Crystal record: Ba2MgCd3Ge4 (C222)

This crystal was derived from BaMg2Ge2 (I4/mmm) by replacing 75% of the Mg by Cd in an ordered pattern.

Method
Structure relaxed by PBEsol in a DFT program. Relaxed separately: the hybrid HISS, the machine-learned potential PET-OMat-S and r2SCAN.

Computing times, on virtual CPUs of a shared AMD EPYC server
Method | k-points | One run
PBEsol | 5×5×5 | 90 s on 1 CPU
r2SCAN | 5×5×5 | 88 s on 1 CPU
HISS | 5×5×5 | 2.2 min on 6 CPUs
PET-OMat-S | n/a | under 1 s on 1 CPU
One run is the wall time to compute the 10-atom cell from scratch, at fixed geometry with those k-points, plus any analysis of its bands, orbitals and charges, which differs between methods.

HISS tends to make a metal's bands too wide and its moments too large, so a GGA is often nearer to measurement. HISS is a doubly range-separated hybrid on PBE, with exact exchange only at middle range. The density of states is a broadened average over interpolated bands, and can be 20% or more from the value at the Fermi level itself.

Structure
The crystal is orthorhombic (C222). Its primitive cell in extended XYZ format, in Å:
10
Lattice="4.6251 4.6251 0 -4.6367 4.6367 0 -2.3125 -2.3125 5.6295" pbc="T T T"
Cd -0.003 2.315 2.815
Cd -4.634 2.321 2.815
Cd -2.315 0.003 2.815
Mg -2.321 4.634 2.815
Ge -0.047 4.63 4.353
Ge -4.595 4.638 4.353
Ge -2.326 6.908 1.276
Ge -2.317 2.36 1.276
Ba -0.021 0.021 0
Ba 0.015 4.61 0

Stability
At 0 K, PBEsol finds no imaginary vibration at the zone centre. Its PBEsol energy of mixing from BaMg2Ge2 and BaCd2Ge2 in the I4/mmm structure is −7 meV/atom.

Properties
Property | Method and value
Formation energy (eV/atom) | PBEsol gives −0.435, PET-OMat-S gives −0.393, r2SCAN gives −0.461
Volume per atom (Å³) | PBEsol gives 24.14, HISS gives 24.71, PET-OMat-S gives 25.77, r2SCAN gives 24.93
Bulk modulus (GPa) | PBEsol gives 52, PET-OMat-S gives 41, r2SCAN gives 51
Density of states within 0.4 eV of E_F (states/eV per atom) | PBEsol gives 0.34, HISS gives 0.20, r2SCAN gives 0.28
Shear modulus (GPa) | PBEsol gives 27, PET-OMat-S gives 26, r2SCAN gives 31
Debye temperature from elasticity (K) | PBEsol gives 236, PET-OMat-S gives 232, r2SCAN gives 255

It has no band gap in PBEsol. It has none in HISS either.